Computed properties of BaAlTe2F (P4/mmm)

BaAlTe2F was modelled from BaScTe2F (P4/mmm) by replacing Sc by Al.

r2SCAN: meta-GGA DFT (VASP), gave the structure
PBEsol: plane-wave DFT (VASP), relaxed for itself
RPA@r2SCAN: random-phase approximation (VASP), at the r2SCAN geometry

Computing times, on virtual CPUs of a shared Intel Xeon server
Method | k-points | One run
r2SCAN (VASP) | 7×7×9 | 2.8 min on 2 CPUs
PBEsol (VASP) | 7×7×9 | 82 s on 1 CPU
r2SCAN+rVV10 (VASP) | 7×7×9 | 14 min on 1 CPU
TASK (VASP) | 7×7×9 | 3.2 min on 1 CPU
HSE06 (VASP) | 6×6×8 | 4.2 min on 16 CPUs
HSEsol (VASP) | 4×4×5 | 3 min on 16 CPUs
RPA@r2SCAN (VASP) | n/a | 1.9 h on 16 CPUs
One run is the wall time to compute the 5-atom cell from scratch, at fixed geometry with those k-points, plus any analysis of its bands, orbitals and charges, which differs between methods. HSE06 (VASP) takes its exact exchange from every second k-point along each axis. The RPA's time for a cell covers about twenty starts of its program, on the primitive cell and several k-meshes, which count as one run.

A machine-learned potential finds that this structure, once disturbed, distorts and gains at least 169 meV per atom. The RPA's numerical error is about 5 meV per atom in a crystal with a clear gap and 15 in one without, or at times three times that, so it doesn't resolve smaller differences. The density of states is a broadened average over interpolated bands, and can be 20% or more from the value at the Fermi level itself.

The crystal is tetragonal, P4/mmm (No. 123), with a = 5.687 Å, c = 4.033 Å. Its sites are F 1c (1/2, 1/2, 0); Al 1d (1/2, 1/2, 1/2); Te 2e (0, 1/2, 1/2); Ba 1a (0, 0, 0).

Property | Method and value
Formation energy (eV/atom) | r2SCAN gives −1.732, PBEsol gives −1.555, RPA@r2SCAN gives −1.733
Volume per atom (Å³) | r2SCAN gives 26.09, PBEsol gives 25.41
Bulk modulus (GPa) | r2SCAN gives 53, PBEsol gives 53
Density of states at E_F (states/eV per atom) | r2SCAN gives 0.21, PBEsol gives 0.22
Shear modulus (GPa) | r2SCAN gives 35, PBEsol gives 33
Debye temperature from elasticity (K) | r2SCAN gives 278, PBEsol gives 269

It has no band gap in r2SCAN, and the states at the Fermi level are mainly Te p. It has none in HSE06 either.

At 0 K, the machine-learned potential PET-MAD-S 1.6 finds it unstable, with imaginary vibration at the zone centre (down to 255i cm⁻¹).